Relaxed structures: Ti3InS6

In Ti3InS6, one In atom in 4 was replaced by Al, Sc or Ni. All runs used one cell of 40 atoms, in which the atoms and the lattice relaxed.

Ti3InS6 (R-3), relaxed in r2SCAN+rVV10:
{"group": "R-3", "cell": {"a": 5.903, "c": 21.575}, "sites": [["In", "3a", 0, 0, 0], ["S", "18f", 0.002, 0.3379, 0.7668], ["Ti", "3b", 0, 0, 0.5], ["Ti", "6c", 0, 0, 0.1706]]}

Ti3InS6 (R-3), relaxed in HSE06:
{"group": "R-3", "cell": {"a": 5.893, "c": 23.436}, "sites": [["In", "3a", 0, 0, 0], ["S", "18f", 0.0006, 0.6655, 0.7727], ["Ti", "3b", 0, 0, 0.5], ["Ti", "6c", 0, 0, 0.168]]}

Al substituting for In in Ti3InS6 (R-3), 1 in 4, relaxed in r2SCAN:
{"group": "R3", "cell": {"a": 11.88, "c": 19.256}, "sites": [["Al", "3a", 0, 0, 0], ["In", "9b", 0.1667, 0.3334, 0.3333], ["S", "9b", 0.0014, 0.6716, 0.2398], ["S", "9b", 0.0021, 0.1673, 0.2378], ["S", "9b", 0.004, 0.1642, 0.9168], ["S", "9b", 0.0049, 0.3369, 0.4268], ["S", "9b", 0.0051, 0.8353, 0.4267], ["S", "9b", 0.1642, 0.1601, 0.0832], ["S", "9b", 0.1672, 0.1652, 0.7621], ["S", "9b", 0.1687, 0.497, 0.2398], ["Ti", "3a", 0, 0, 0.1659], ["Ti", "3a", 0, 0, 0.4999], ["Ti", "3a", 0, 0, 0.8341], ["Ti", "9b", 0.0003, 0.5001, 0.5], ["Ti", "9b", 0.0061, 0.5064, 0.8236], ["Ti", "9b", 0.1666, 0.3397, 0.5096]]}

Al substituting for In in Ti3InS6 (R-3), 1 in 4, relaxed in PBEsol:
{"group": "R3", "cell": {"a": 11.65, "c": 19.493}, "sites": [["Al", "3a", 0, 0, 0.0002], ["In", "9b", 0.1666, 0.8332, 0.3338], ["S", "9b", 0.0007, 0.6708, 0.2402], ["S", "9b", 0.0016, 0.1666, 0.2383], ["S", "9b", 0.0041, 0.1651, 0.9162], ["S", "9b", 0.0041, 0.3368, 0.4273], ["S", "9b", 0.005, 0.8353, 0.4278], ["S", "9b", 0.165, 0.161, 0.0847], ["S", "9b", 0.1666, 0.1651, 0.7626], ["S", "9b", 0.1686, 0.497, 0.2397], ["Ti", "3a", 0, 0, 0.1661], ["Ti", "3a", 0, 0, 0.5004], ["Ti", "3a", 0, 0, 0.8348], ["Ti", "9b", 0.006, 0.5056, 0.8255], ["Ti", "9b", 0.1667, 0.8332, 0.8338], ["Ti", "9b", 0.1671, 0.3393, 0.5088]]}

Al substituting for In in Ti3InS6 (R-3), 1 in 4, relaxed in r2SCAN+rVV10:
{"group": "R3", "cell": {"a": 11.868, "c": 18.516}, "sites": [["Al", "3a", 0, 0, 0], ["In", "9b", 0, 0.5001, 0], ["S", "9b", 0.0003, 0.6648, 0.5769], ["S", "9b", 0.0007, 0.8339, 0.4235], ["S", "9b", 0.0018, 0.8362, 0.7571], ["S", "9b", 0.0021, 0.3336, 0.7564], ["S", "9b", 0.0041, 0.1657, 0.9183], ["S", "9b", 0.1656, 0.0018, 0.2427], ["S", "9b", 0.1658, 0.1617, 0.0816], ["S", "9b", 0.1668, 0.0007, 0.5765], ["Ti", "3a", 0, 0, 0.1659], ["Ti", "3a", 0, 0, 0.5], ["Ti", "3a", 0, 0, 0.8338], ["Ti", "9b", 0.0079, 0.5084, 0.8263], ["Ti", "9b", 0.1662, 0.3411, 0.5069], ["Ti", "9b", 0.1667, 0.8333, 0.8333]]}

Sc substituting for In in Ti3InS6 (R-3), 1 in 4, relaxed in r2SCAN:
{"group": "R-3", "cell": {"a": 11.88, "c": 19.836}, "sites": [["In", "9e", 0, 0.5, 0], ["S", "18f", 0.0018, 0.6722, 0.2379], ["S", "18f", 0.0032, 0.1677, 0.2353], ["S", "18f", 0.0033, 0.1679, 0.9127], ["S", "18f", 0.0055, 0.8359, 0.4283], ["Sc", "3a", 0, 0, 0], ["Ti", "3b", 0, 0, 0.5], ["Ti", "6c", 0, 0, 0.1645], ["Ti", "9d", 0, 0.5, 0.5], ["Ti", "18f", 0.002, 0.5018, 0.8249]]}

Sc substituting for In in Ti3InS6 (R-3), 1 in 4, relaxed in PBEsol:
{"group": "R-3", "cell": {"a": 11.652, "c": 19.889}, "sites": [["In", "9e", 0, 0.5, 0], ["S", "18f", 0.0014, 0.6716, 0.2383], ["S", "18f", 0.0028, 0.1666, 0.2355], ["S", "18f", 0.0036, 0.1694, 0.9134], ["S", "18f", 0.0055, 0.836, 0.4281], ["Sc", "3a", 0, 0, 0], ["Ti", "3b", 0, 0, 0.5], ["Ti", "6c", 0, 0, 0.163], ["Ti", "9d", 0, 0.5, 0.5], ["Ti", "18f", 0.0024, 0.5025, 0.8258]]}

Sc substituting for In in Ti3InS6 (R-3), 1 in 4, relaxed in r2SCAN+rVV10:
{"group": "R-3", "cell": {"a": 11.834, "c": 19.438}, "sites": [["In", "9e", 0, 0.5, 0], ["S", "18f", 0.0008, 0.6707, 0.24], ["S", "18f", 0.0022, 0.1672, 0.2379], ["S", "18f", 0.0031, 0.1687, 0.9134], ["S", "18f", 0.0041, 0.8357, 0.4263], ["Sc", "3a", 0, 0, 0], ["Ti", "3b", 0, 0, 0.5], ["Ti", "6c", 0, 0, 0.1651], ["Ti", "9d", 0, 0.5, 0.5], ["Ti", "18f", 0.0019, 0.5018, 0.8254]]}

Sc substituting for In in Ti3InS6 (R-3), 1 in 4, relaxed in HSE06:
{"group": "R-3", "cell": {"a": 11.777, "c": 21.04}, "sites": [["In", "9e", 0, 0.5, 0], ["S", "18f", 0.0012, 0.6708, 0.2329], ["S", "18f", 0.0029, 0.1649, 0.2291], ["S", "18f", 0.0033, 0.1676, 0.9112], ["S", "18f", 0.0061, 0.8363, 0.4336], ["Sc", "3a", 0, 0, 0], ["Ti", "3b", 0, 0, 0.5], ["Ti", "6c", 0, 0, 0.161], ["Ti", "9d", 0, 0.5, 0.5], ["Ti", "18f", 0.0038, 0.5067, 0.8265]]}

Ni substituting for In in Ti3InS6 (R-3), 1 in 4, relaxed in r2SCAN:
40
Lattice="5.9802 3.4379 -6.5225 -5.9468 3.434 -6.4964 -0.0133 6.8891 6.5182" pbc="T T T"
Ti -0.022 6.863 -9.984
Ti -3.016 5.139 -9.661
S 1.957 6.899 -8.542
S -0.933 5.174 -8.404
S -1.015 8.542 -8.419
In 2.947 8.552 -6.566
Ni -4.06 3.45 -5.582
S -1.975 3.417 -4.858
S -5.087 5.24 -4.868
S 0.915 11.984 -4.908
S 3.873 3.373 -4.748
S 0.921 5.126 -4.65
S 3.937 6.915 -4.712
S -2.047 6.974 -4.655
S 0.986 8.579 -4.696
S -2.121 10.306 -4.586
Ti -3.083 5.108 -3.555
Ti 3.013 5.134 -3.429
Ti -0.032 10.407 -3.444
Ti -0.036 6.906 -3.272
Ti 5.904 6.864 -3.281
Ti 0.023 3.384 -3.066
Ti 2.985 8.645 -3.136
Ti -3.106 8.651 -2.989
S -1.114 5.173 -1.919
S -4.035 6.782 -1.855
S 1.954 6.856 -1.875
S -0.965 8.645 -1.851
S 1.95 10.392 -1.914
S -1.133 1.736 -1.824
S 1.986 3.465 -1.779
S 4.941 8.549 -1.794
S -4.024 10.345 -1.542
In 2.935 5.232 0.011
In 0.112 10.308 -0.027
S -2.001 6.842 1.833
S 0.97 5.221 1.948
S 0.929 8.598 1.95
Ti -3.052 8.633 3.092
Ti -0.075 6.898 3.407

Ni substituting for In in Ti3InS6 (R-3), 1 in 4, relaxed in PBEsol:
40
Lattice="5.8765 3.3777 -6.5569 -5.8243 3.3733 -6.5131 -0.0223 6.7583 6.5387" pbc="T T T"
Ti -0.015 6.742 -10.03
Ti -2.953 5.048 -9.674
S 1.932 6.769 -8.592
S -0.892 5.096 -8.427
S -0.966 8.38 -8.444
In 2.892 8.38 -6.594
Ni -3.972 3.39 -5.607
S 0.89 11.747 -4.951
S -1.905 3.362 -4.884
S -4.999 5.163 -4.9
S 3.785 3.304 -4.773
S 0.91 5.045 -4.676
S 3.862 6.77 -4.733
S -2.008 6.862 -4.669
S 0.968 8.419 -4.722
S -2.078 10.123 -4.594
Ti -3.02 5.028 -3.553
Ti 2.937 5.025 -3.412
Ti -0.011 10.211 -3.439
Ti 5.806 6.731 -3.312
Ti -0.032 6.782 -3.284
Ti 2.946 8.47 -3.182
Ti -0.018 3.331 -3.121
Ti -3.032 8.509 -3.007
S -1.1 5.084 -1.924
S -3.948 6.654 -1.862
S 1.921 6.739 -1.878
S 1.944 10.207 -1.938
S -1.12 1.71 -1.825
S 1.925 3.402 -1.788
S 4.857 8.384 -1.804
S -0.933 8.489 -1.85
S -3.942 10.157 -1.513
In 2.884 5.141 -0.002
In 0.15 10.117 -0.039
S -1.951 6.711 1.829
S 0.945 5.129 1.949
S 0.914 8.423 1.95
Ti -2.996 8.471 3.085
Ti -0.07 6.767 3.426

Ni substituting for In in Ti3InS6 (R-3), 1 in 4, relaxed in r2SCAN+rVV10:
40
Lattice="5.9633 3.4253 -6.3177 -5.9312 3.4217 -6.2933 -0.0129 6.87 6.317" pbc="T T T"
Ti -0.018 6.837 -9.666
S 1.94 6.862 -8.198
S -0.948 5.168 -8.087
S -0.993 8.515 -8.09
In 2.936 8.535 -6.352
Ni -4.05 3.441 -5.453
S 0.916 11.94 -4.787
S -1.973 3.404 -4.728
S 3.873 3.371 -4.653
S -5.076 5.229 -4.749
S -2.03 6.919 -4.562
S 3.933 6.876 -4.615
S 0.965 8.555 -4.593
S 0.934 5.12 -4.541
S -2.098 10.288 -4.515
Ti -3.085 5.082 -3.428
Ti 3.022 5.109 -3.31
Ti -0.037 10.381 -3.33
Ti -0.035 6.881 -3.164
Ti 5.881 6.853 -3.171
Ti 2.923 1.702 -3.086
Ti 0.025 3.351 -2.962
Ti 2.986 8.628 -3.038
Ti -3.115 8.633 -2.918
S -1.092 5.153 -1.803
S 1.941 6.854 -1.76
S -0.985 8.606 -1.75
S 1.958 10.351 -1.784
S -1.122 1.72 -1.703
S 1.977 3.428 -1.666
S -4.03 6.788 -1.742
S 4.927 8.528 -1.683
S -4.015 10.315 -1.485
In 2.934 5.202 0.003
In 0.085 10.288 -0.022
S -1.993 6.846 1.719
S 0.946 5.202 1.814
S 0.93 8.566 1.823
Ti -3.04 8.599 3.027
Ti -0.082 6.876 3.289
